Computed properties of InGaSeTe (Cm)

The starting structure is that of InSe (R3m), with 1/2 of the Se replaced by Te and 1/2 of the In replaced by Ga in one ordered arrangement.

How was it computed?
Our DFT code relaxed the cell in PBE+D3(BJ), with our DFT code's soft PAW datasets, plane waves to 420 eV, Gaussian smearing of 0.02 eV. That geometry also served for the hybrid HSE06@PBE (GPAW) and r2SCAN+D3(BJ)-ATM+SOC (our DFT code).

Computing times, on virtual CPUs of a shared Intel Xeon (Granite Rapids) server
Method | k-points | One run
PBE+D3(BJ) (our DFT code) | 7×4×7 | 93 s on 4 CPUs
r2SCAN+D3(BJ)-ATM+SOC (our DFT code) | 7×4×7 | 11 min on 4 CPUs
HSE06@PBE (GPAW) | 4×2×4 | not given
One run is the wall time to compute the 8-atom cell from scratch, at fixed geometry with those k-points, plus any analysis of its bands, orbitals and charges, which differs between methods.

Where are the atoms?
The crystal is monoclinic (Cm). Its primitive cell in POSCAR format:
InGaSeTe
1.0
0 4.0386 0
-1.1029 0 6.9637
8.6708 -2.0193 -0.2012
Ga Se In Te
2 2 2 2
Direct
0.6581 0.5601 0.3161
0.5117 0.496 0.0233
0.9443 0.3196 0.8886
0.2234 0.4391 0.4468
0.1636 0.0655 0.3273
0.0033 0.9965 0.0066
0.4209 0.7668 0.8417
0.7479 0.9142 0.4958

What does the calculation predict?
Band gap (eV): PBE+D3(BJ) gives 0.31, HSE06@PBE gives 0.82, r2SCAN+D3(BJ)-ATM+SOC gives 0.57
Formation energy (eV/atom): PBE+D3(BJ) gives −0.360
Volume per atom (Å³): PBE+D3(BJ) gives 30.37
Bulk modulus (GPa): PBE+D3(BJ) gives 24
Harmonic-mean electron mass (m_e): PBE+D3(BJ) gives 0.096, r2SCAN+D3(BJ)-ATM+SOC gives 0.143

In PBE+D3(BJ) the gap is direct; the valence edge is mainly Se p and Te p.

What is known of its stability?
At 0 K, PBE+D3(BJ) finds no imaginary vibration at the zone centre.